Computed properties of CdZn5Se2Te4 (P3m1)

CdZn5Se2Te4 was built from HgZn5Se2Te4 (P3m1; itself made from ZnTe by substitution) by replacing Hg by Cd.

We optimised the atoms and lattice with plane-wave r2SCAN in our DFT code, keeping the symmetry. We then ran the hybrid HSE06 (VASP) on the result.

Computing times, on virtual CPUs of a shared AMD EPYC server
Method | k-points | One run
r2SCAN (our DFT code) | 7×7×1 | 74 s on 1 CPU
MVS (VASP) | 7×7×1 | not given
rSCAN (GPAW) | 7×7×1 | not given
HSE06 (VASP) | 4×4×1 | not given
DD-RSH-CAM (our DFT code) | 4×4×1 | 84 s on 2 CPUs
One run is the wall time to compute the 12-atom cell from scratch, at fixed geometry with those k-points, plus any analysis of its bands, orbitals and charges, which differs between methods. One run of DD-RSH-CAM (our DFT code) leaves out the run for its permittivity.

Spin-orbit coupling is left out of the properties listed below, though the crystal holds Te. For the thermal conductivity, force constants were fitted to randomly displaced supercells, with k-meshes of their own, for the phonons' Boltzmann equation with three-phonon, four-phonon and isotope scattering. The crystal is perfect, ordered and at its 0 K volume, and conduction and scattering by electrons are left out. With r2SCAN or PBEsol, half of about 90 measured crystals came within a fifth and nine in ten within a factor of 2, not counting the softest and most anharmonic, for which no value is given. A random alloy can conduct several times less than an ordered one, and tens of times less if its masses differ widely. A learned potential lacks long-range dipole forces, and is typically 10 to 25% from DFT.

The crystal is trigonal (P3m1). Its primitive cell in fractional coordinates:
a, b, c = 4.266, 4.266, 21.05 Å; α, β, γ = 90°, 90°, 120°
Zn 0.6667 0.3333 0.9998
Zn 0.6667 0.3333 0.3401
Zn 0 0 0.5099
Zn 0.6667 0.3333 0.6605
Zn 0 0 0.8304
Se 0.6667 0.3333 0.1163
Se 0 0 0.6269
Te 0 0 0.2961
Te 0.6667 0.3333 0.4657
Te 0.6667 0.3333 0.7865
Te 0 0 0.956
Cd 0 0 0.1618

At 0 K, r2SCAN finds no imaginary vibration at the zone centre, though PBEsol in our DFT code finds a vibration that is very soft or unstable.

Method | Band gap (eV) | Formation energy (eV/atom) | Volume per atom (Å³) | Mean lattice thermal conductivity at 300 K (W/(m K))
r2SCAN | 1.15 | −0.627 | 27.65 | 6.55
HSE06 | 1.61 | n/a | n/a | n/a

In r2SCAN the gap is direct; the valence edge is mainly Te p. Local-orbital LDA in the program CP2K disagrees on the band gap, giving 0.60 eV. PBEsol in our DFT code disagrees on the band gap, giving 0.63 eV.